Crystal record: GeTe3 (P4/mmm)

GeTe3 was built from SnTe3 (P4/mmm) by replacing Sn by Ge.

VASP relaxed the cell in r2SCAN, with PBE PAW potentials (Ge_d, Te), a 500 eV cutoff, Gaussian smearing of 0.1 eV. That geometry also served for the hybrid HSE06 (VASP). A copy was also relaxed with PBEsol (VASP) and the machine-learned potential PET-OMAD-S.

Computing times, on virtual CPUs of a shared Intel Xeon server
Method | k-points | One run
r2SCAN (VASP) | 8×8×6 | not given
r2SCAN (GPAW) | 8×8×6 | 2.6 min on 2 CPUs
PBEsol (VASP) | 8×8×6 | not given
MS-PBEl (VASP) | 8×8×6 | not given
SCAN (VASP) | 8×8×6 | not given
HSE06 (VASP) | 8×8×6 | not given
PET-OMAD-S | n/a | under 1 s on 1 CPU
One run is the wall time to compute the 4-atom cell from scratch, at fixed geometry with those k-points, plus any analysis of its bands, orbitals and charges, which differs between methods. HSE06 (VASP) takes its exact exchange from every second k-point along each axis.

A machine-learned potential finds that this structure, once disturbed, distorts and gains at least 24 meV per atom. The Fermi velocity is from interpolated bands, which at times puts it 10 to 20% too low. HSE06 tends to make a metal's bands too wide and its moments too large, so a GGA is often nearer to measurement. The density of states is a broadened average over interpolated bands, and can be 20% or more from the value at the Fermi level itself. A review of the runs doubts the density of states and mean Fermi velocity, as the k-mesh, or the interpolation on it, may be too coarse.

Property | r2SCAN | HSE06 | PBEsol | PET-OMAD-S
Formation energy (eV/atom) | 0.097 | n/a | 0.022 | −0.010
Volume per atom (Å³) | 29.95 | n/a | 28.94 | 28.74
Bulk modulus (GPa) | n/a | n/a | 56 | 52
Density of states at E_F (states/eV per atom) | 0.36 | 0.29 | 0.39 | n/a
Shear modulus (GPa) | n/a | n/a | 15 | 16
Highest phonon at Γ (cm⁻¹) | n/a | n/a | 169 | 165
Mean Fermi velocity (10⁵ m/s) | 12.0 | 15.1 | 11.6 | n/a

It has no band gap in r2SCAN, and the states at the Fermi level are mainly Te p. It has none in HSE06 either.

At 0 K, PBEsol finds it unstable, with imaginary vibration at the zone centre (down to 81i cm⁻¹). In r2SCAN it is unstable against its elements.

The crystal is tetragonal, P4/mmm (No. 123), with a = 4.362 Å, c = 6.297 Å. Its sites are Ge 1a (0, 0, 0); Te 1b (0, 0, 1/2), 1c (1/2, 1/2, 0), 1d (1/2, 1/2, 1/2).